Computed properties of NbWCSi (P4/mmm)

NbWCSi was built from HfTaCSi (P4/mmm; itself made from TaC by substitution) by replacing Hf by Nb, then replacing Ta by W.

Structure relaxed by PBE in the program VASP. Relaxed separately: the machine-learned potential MACE-MPA-0.

Computing times, on virtual CPUs of a shared server
Method | k-points | One run
PBE (VASP) | 11×11×8 | not given
MS2 (GPAW) | 11×11×8 | 2.2 min on 2 CPUs
MACE-MPA-0 | n/a | under 1 s on 1 CPU
One run is the wall time to compute the 4-atom cell from scratch, at fixed geometry with those k-points, plus any analysis of its bands, orbitals and charges, which differs between methods.

A machine-learned potential finds that this structure, once disturbed, distorts and gains at least 408 meV per atom. The density of states is a broadened average over interpolated bands, and can be 20% or more from the value at the Fermi level itself. The formation energy's elemental references include diamond-cubic C. The Fermi velocity is from interpolated bands, which at times puts it 10 to 20% too low.

The crystal is tetragonal (P4/mmm). Its primitive cell in extended XYZ format, in Å:
4
Lattice="3.3764 0 0 0 3.3764 0 0 0 4.793" pbc="T T T"
C 0 0 2.396
Si 1.688 1.688 0
Nb 1.688 1.688 2.396
W 0 0 0

Formation energy (eV/atom): PBE gives 0.368, MACE-MPA-0 gives 0.382
Volume per atom (Å³): PBE gives 13.66, MACE-MPA-0 gives 13.43
Bulk modulus (GPa): MACE-MPA-0 gives 181
Density of states at E_F (states/eV per atom): PBE gives 0.60
Mean Fermi velocity (10⁵ m/s): PBE gives 5.4

It has no band gap in PBE, and the states at the Fermi level are mainly W d and Nb d.

At 0 K, MACE-MPA-0 finds it unstable, with imaginary vibration at the zone centre (down to 250i cm⁻¹). In PBE it is unstable against its elements.